Crystal record: NiCu2AgAl (Pm)

NiCu2AgAl was modelled from NiCu3Al (R3m; itself made from Cu by substitution) by replacing 33.3% of the Cu by Ag in an ordered pattern.

Method
We optimised the atoms and lattice with plane-wave r2SCAN in VASP, keeping the symmetry. For comparison we relaxed it with PBEsol (VASP) and the machine-learned potential MACE-MPA-0.

Computing times, on virtual CPUs of a shared AMD EPYC server
Method | k-points | One run
r2SCAN (VASP) | 12×7×3 | 11 min on 16 CPUs
PBEsol (VASP) | 12×7×3 | 3.9 min on 12 CPUs
MS-B86bl (VASP) | 12×7×3 | 11 min on 16 CPUs
MACE-MPA-0 | n/a | under 1 s on 1 CPU
One run is the wall time to compute the 10-atom cell from scratch, at fixed geometry with those k-points, plus any analysis of its bands, orbitals and charges, which differs between methods.

r2SCAN tends to overstate a metal's moments. The spins were started parallel, and another order may lie lower. The k-mesh alone changes the proportions of a cell here by 0.9%, so axial ratios and single lattice constants are uncertain by about that much.

Properties
Property | r2SCAN | PBEsol | MACE-MPA-0
Formation energy (eV/atom) | 0.096 | 0.069 | 0.076
Spin moment per atom (μB) | 0.08 | 0.04 | n/a
Volume per atom (Å³) | 13.21 | 13.02 | 13.66
Bulk modulus (GPa) | n/a | n/a | 117

It has no band gap in r2SCAN.

Stability
At 0 K, MACE-MPA-0 finds no imaginary vibration in a supercell of 80 atoms. In r2SCAN it is unstable against its elements.

Structure
data_NiCu2AgAl
_symmetry_space_group_name_H-M 'Pm'
_symmetry_Int_Tables_number 6
_cell_length_a 4.613
_cell_length_b 2.721
_cell_length_c 10.606
_cell_angle_alpha 90
_cell_angle_beta 97.2
_cell_angle_gamma 90
loop_
_atom_site_label
_atom_site_fract_x
_atom_site_fract_y
_atom_site_fract_z
Al1 0.9974 0 0.9992
Al2 0.4975 0.5 0.9991
Ni1 0.2215 0 0.5864
Ni2 0.6774 0.5 0.5985
Ag1 0.1028 0.5 0.7867
Cu1 0.603 0 0.7952
Cu2 0.798 0 0.4185
Cu3 0.318 0.5 0.4022
Ag2 0.8922 0.5 0.2125
Cu4 0.3922 0 0.2017